Trigonal Cd3HgSe2Te2 from first principles

The starting structure is that of CdTe (P6_3mc), with 1/2 of the Te replaced by Se and 1/4 of the Cd replaced by Hg in one ordered arrangement.

Structure relaxed by PBEsol in the program VASP. Also run on that structure: the hybrid PBEsol0 (PySCF) and r2SCAN (VASP). Relaxed separately: the machine-learned potential PET-MAD-S 1.6.

Computing times, on virtual CPUs of a shared server
Method | k-points | One run
PBEsol (VASP) | 7×7×2 | not given
r2SCAN (VASP) | 7×7×2 | not given
PBEsol0 (PySCF) | 4×4×1 | 91 min on 1 CPU
PET-MAD-S 1.6 | n/a | under 1 s on 1 CPU
One run is the wall time to compute the 8-atom cell from scratch, at fixed geometry with those k-points, plus any analysis of its bands, orbitals and charges, which differs between methods.

Spin-orbit coupling is left out of the properties listed below, though the crystal holds Hg and Te.

Trigonal, P3m1 (No. 156), with a = 4.454 Å, c = 14.585 Å
Se 1b (1/3, 2/3, 0.5610), 1b (1/3, 2/3, 0.0600)
Cd 1a (0, 0, 0.0072), 1b (1/3, 2/3, 0.7420), 1a (0, 0, 0.5087)
Te 1a (0, 0, 0.8138), 1a (0, 0, 0.3149)
Hg 1b (1/3, 2/3, 0.2423)

Hg has 1 Se at 2.66 and 3 Te at 2.78 Å.

Property | Method and value
Band gap (eV) | PBEsol gives 0.00, PBEsol0 gives 0.97, r2SCAN gives 0.28
Formation energy (eV/atom) | PBEsol gives −0.379, PET-MAD-S 1.6 gives −0.551
Volume per atom (Å³) | PBEsol gives 31.32, PET-MAD-S 1.6 gives 32.17
Bulk modulus (GPa) | PET-MAD-S 1.6 gives 42

It has no band gap in PBEsol.

At 0 K, local-orbital LDA in the program CP2K finds no imaginary vibration at the zone centre.